Relaxed structures: FeBi2HfO6

Films of FeBi2HfO6 with (010) faces were cut to different thicknesses. Each has the bulk's composition, and bare surfaces. Indices refer to the conventional cell of the ordered crystal (P21/c). The in-plane lattice was held at the bulk's, and all atoms relaxed.

The (010) surface of FeBi2HfO6 (P21/c), 6.0 Å film, spin-polarized, relaxed in HSE06:
20
Lattice="5.5662 0.043 0 -0.2015 7.8275 0 0 0 18.4134" pbc="T T F"
O 1.532 0.163 6.827
O 1.398 3.771 6.754
Bi 2.737 1.984 6.914
Bi 2.412 5.921 7.078
O 5.128 1.953 7.794
O 0.637 5.883 8.147
Fe 0.174 0.138 8.186
Hf 0.049 3.809 8.252
O 3.645 7.363 8.435
O 3.646 4.41 8.455
O 0.964 0.475 9.959
O 0.963 3.428 9.978
Fe 2.857 4.074 10.227
Hf 2.731 7.744 10.161
O 3.521 1.991 10.266
O 2.244 5.846 10.619
Bi 5.296 2.029 11.335
Bi -0.147 5.877 11.499
O 4.214 4.098 11.587
O 4.081 7.706 11.66

The (010) surface of FeBi2HfO6 (P21/c), 6.0 Å film, spin-polarized, relaxed in PBEsol:
20
Lattice="5.5153 0 0 -0.2596 7.7641 0 0 0 18.4134" pbc="T T F"
O 1.548 0.121 6.623
O 1.385 3.725 6.744
Bi 2.379 5.851 7.065
Bi 2.647 1.889 7.362
O 5.012 1.885 7.673
Fe 0.342 0.219 8.102
Hf -0.003 3.795 8.194
O 0.565 5.868 8.185
O 3.542 4.286 8.394
O 3.475 7.3 8.485
O 0.848 3.418 9.928
O 0.914 0.404 10.019
O 3.452 1.986 10.228
Hf 2.624 7.677 10.219
Fe 2.97 4.101 10.312
O 2.125 5.767 10.74
Bi 5.275 5.771 11.051
Bi 5.266 1.969 11.348
O 4.013 7.607 11.67
O 4.176 4.003 11.79

The (010) surface of FeBi2HfO6 (P21/c), 6.0 Å film, spin-polarized, relaxed in r2SCAN:
20
Lattice="5.5563 0.0269 0 -0.2236 7.8118 0 0 0 18.4134" pbc="T T F"
O 1.525 0.163 6.802
O 1.378 3.749 6.757
Bi 2.747 1.971 6.904
Bi 2.404 5.9 7.063
O 5.098 1.931 7.793
Fe 0.18 0.14 8.18
O 0.621 5.872 8.152
Hf 0.034 3.807 8.259
O 3.623 4.392 8.444
O 3.61 7.336 8.43
O 0.957 0.473 9.969
O 0.944 3.417 9.983
Fe 2.846 4.059 10.233
Hf 2.7 7.726 10.154
O 3.511 1.979 10.261
O 2.208 5.823 10.62
Bi 5.294 2.008 11.35
Bi -0.143 5.863 11.509
O 4.191 4.082 11.612
O 4.044 7.668 11.656

The (010) surface of FeBi2HfO6 (P21/c), 9.0 Å film, spin-polarized, relaxed in HSE06:
30
Lattice="5.5662 0.043 0 -0.2015 7.8275 0 0 0 21.4177" pbc="T T F"
O 1.777 3.614 6.701
O 1.992 0.339 6.786
O 4.938 2.025 7.306
Bi 2.731 6.156 7.276
Fe 0.292 0.288 7.751
Bi 2.813 2.073 7.814
Hf 0.144 3.831 7.836
O 0.703 5.909 7.921
O 3.873 4.512 8.505
O 3.585 7.357 8.904
O 0.906 3.431 9.566
O 0.956 0.305 9.739
Bi 5.383 6.016 10.236
O 3.391 2.016 10.521
Hf 2.783 0.021 10.709
Fe 2.682 3.935 10.709
O 1.974 5.854 10.896
Bi -0.019 1.854 11.182
O 4.409 7.565 11.679
O 4.458 4.44 11.852
O 1.78 0.514 12.513
O 1.492 3.358 12.913
O 4.662 1.961 13.497
Hf 5.22 4.04 13.582
Bi 2.552 5.797 13.603
Fe 5.073 7.583 13.667
Bi 2.634 1.715 14.142
O 0.426 5.846 14.112
O 3.372 7.532 14.632
O 3.588 4.256 14.717

The (010) surface of FeBi2HfO6 (P21/c), 9.0 Å film, spin-polarized, relaxed in PBEsol:
30
Lattice="5.5153 0 0 -0.2596 7.7641 0 0 0 21.4177" pbc="T T F"
O 2.05 0.288 6.698
O 1.848 3.691 6.717
Bi 2.737 6.007 7.247
O 5.033 1.916 7.321
Fe 0.49 0.33 7.755
Bi 2.854 2.013 7.838
Hf 0.204 3.786 7.845
O 0.666 5.886 7.915
O 3.872 4.412 8.534
O 3.495 7.224 8.946
O 0.95 3.442 9.587
O 0.95 0.282 9.711
Bi 5.225 5.905 10.194
O 3.324 1.999 10.436
Hf 2.758 0 10.709
Fe 2.628 3.882 10.709
O 1.932 5.765 10.982
Bi 0.031 1.86 11.224
O 4.306 7.482 11.707
O 4.306 4.322 11.831
O 1.761 0.54 12.471
O 1.384 3.353 12.883
O 4.59 1.879 13.503
Hf 5.052 3.978 13.573
Bi 2.402 5.751 13.579
Fe 4.766 7.434 13.663
O 0.223 5.848 14.097
Bi 2.518 1.757 14.171
O 3.408 4.073 14.7
O 3.206 7.476 14.719

The (010) surface of FeBi2HfO6 (P21/c), 9.0 Å film, spin-polarized, relaxed in r2SCAN:
30
Lattice="5.5563 0.0269 0 -0.2236 7.8118 0 0 0 21.4177" pbc="T T F"
O 1.797 3.644 6.702
O 1.982 0.325 6.756
O 4.965 1.992 7.308
Bi 2.739 6.114 7.262
Fe 0.332 0.302 7.745
Bi 2.816 2.053 7.82
Hf 0.157 3.825 7.833
O 0.69 5.906 7.924
O 3.87 4.49 8.521
O 3.566 7.336 8.913
O 0.916 3.436 9.564
O 0.959 0.293 9.724
Bi 5.339 5.979 10.225
O 3.357 2.017 10.507
Hf 2.778 0.013 10.709
Fe 2.666 3.919 10.709
O 1.976 5.821 10.911
Bi -0.006 1.859 11.193
O 4.374 7.545 11.694
O 4.417 4.402 11.854
O 1.767 0.503 12.505
O 1.463 3.348 12.897
O 4.643 1.933 13.494
Hf 5.175 4.014 13.585
Bi 2.517 5.786 13.597
Fe 5.001 7.537 13.672
O 0.368 5.846 14.11
Bi 2.594 1.724 14.156
O 3.536 4.195 14.716
O 3.351 7.513 14.662

The (010) surface of FeBi2HfO6 (P21/c), 12.0 Å film, spin-polarized, relaxed in HSE06:
40
Lattice="5.5662 0.043 0 -0.2015 7.8275 0 0 0 24.4221" pbc="T T F"
O 1.992 3.631 6.579
O 2.256 0.412 6.669
Bi 2.81 6.158 7.119
O 5.143 2.033 7.223
Fe 0.55 0.322 7.624
O 0.747 5.969 7.577
Bi 3.013 2.15 7.723
Hf 0.319 3.902 7.688
O 4.029 4.506 8.326
O 3.286 7.061 9.04
O 1.008 3.572 9.433
O 0.699 0.129 9.62
Bi 4.924 5.918 10.181
O 3.105 1.899 10.517
Hf 2.198 7.789 10.712
Fe 2.361 3.78 10.841
Bi 5.153 1.798 11.138
O 1.763 5.813 11.169
O 4.137 7.529 11.617
O 4.153 4.333 11.889
O 1.47 0.398 12.534
O 1.455 3.594 12.805
O 4.647 1.921 13.253
Bi 2.269 5.691 13.284
Fe 5.044 7.716 13.581
Hf 5.082 3.896 13.71
O 0.221 5.791 13.905
Bi 2.242 1.983 14.241
O 3.381 4.064 14.802
O 3.69 7.508 14.989
O 0.604 3.126 15.382
O 1.347 0.571 16.096
Bi 0.129 6.043 16.699
Hf 3.001 7.837 16.734
O 3.631 2.077 16.845
Fe 3.232 4.257 16.798
O 2.259 5.925 17.199
Bi 0.127 2.223 17.303
O 4.938 4.347 17.753
O 4.674 7.566 17.844

The (010) surface of FeBi2HfO6 (P21/c), 12.0 Å film, spin-polarized, relaxed in PBEsol:
40
Lattice="5.5153 0 0 -0.2596 7.7641 0 0 0 24.4221" pbc="T T F"
O 2.065 0.314 6.576
O 1.831 3.686 6.626
Bi 2.699 5.974 7.146
O 5.096 1.882 7.348
Fe 0.568 0.292 7.728
Bi 2.859 2.018 7.699
Hf 0.206 3.807 7.802
O 0.626 5.902 7.777
O 3.862 4.394 8.361
O 3.249 7.072 8.987
O 0.88 3.506 9.581
O 0.716 0.212 9.68
Bi 4.926 5.823 10.23
O 3.142 1.954 10.423
Hf 2.238 7.742 10.663
Fe 2.375 3.757 10.852
Bi 5.249 1.86 11.143
O 1.738 5.745 11.071
O 4.073 7.428 11.68
O 4.159 4.271 11.924
O 1.531 0.389 12.498
O 1.445 3.546 12.742
Bi 2.362 5.742 13.28
O 4.626 1.862 13.351
Fe 5.003 7.639 13.57
Hf 5.126 3.86 13.759
O 0.254 5.836 13.999
Bi 2.298 1.941 14.192
O 3.344 4.095 14.742
O 3.508 7.388 14.841
O 0.621 3.19 15.435
O 1.235 0.512 16.061
O 3.513 2.02 16.645
Hf 2.834 7.69 16.62
Fe 3.196 4.174 16.694
Bi -0.029 5.9 16.723
O 2.208 5.764 17.075
Bi 0.071 2.092 17.276
O 4.693 4.196 17.846
O 4.459 7.568 17.796

The (010) surface of FeBi2HfO6 (P21/c), 12.0 Å film, spin-polarized, relaxed in r2SCAN:
40
Lattice="5.5563 0.0269 0 -0.2236 7.8118 0 0 0 24.4221" pbc="T T F"
O 2.198 0.383 6.601
O 1.964 3.647 6.578
Bi 2.8 6.097 7.096
O 5.152 1.983 7.25
Fe 0.575 0.323 7.639
O 0.726 5.953 7.611
Bi 2.972 2.093 7.704
Hf 0.3 3.883 7.702
O 3.995 4.481 8.313
O 3.263 7.066 9.012
O 0.974 3.573 9.464
O 0.698 0.15 9.614
Bi 4.897 5.869 10.19
O 3.093 1.924 10.493
Hf 2.192 7.77 10.687
Fe 2.345 3.764 10.842
Bi 5.178 1.808 11.125
O 1.756 5.787 11.144
O 4.112 7.514 11.62
O 4.137 4.319 11.92
O 1.471 0.399 12.502
O 1.445 3.595 12.802
O 4.646 1.895 13.278
Bi 2.288 5.701 13.297
Fe 5.011 7.684 13.58
Hf 5.082 3.877 13.735
O 0.203 5.817 13.929
Bi 2.231 1.95 14.232
O 3.365 4.069 14.808
O 3.641 7.493 14.958
O 0.597 3.146 15.41
O 1.328 0.562 16.109
Bi 0.082 5.985 16.719
Hf 2.966 7.802 16.72
O 3.615 2.061 16.811
Fe 3.242 4.242 16.783
O 2.262 5.875 17.172
Bi 0.134 2.178 17.326
O 4.865 4.302 17.821
O 4.63 7.566 17.844
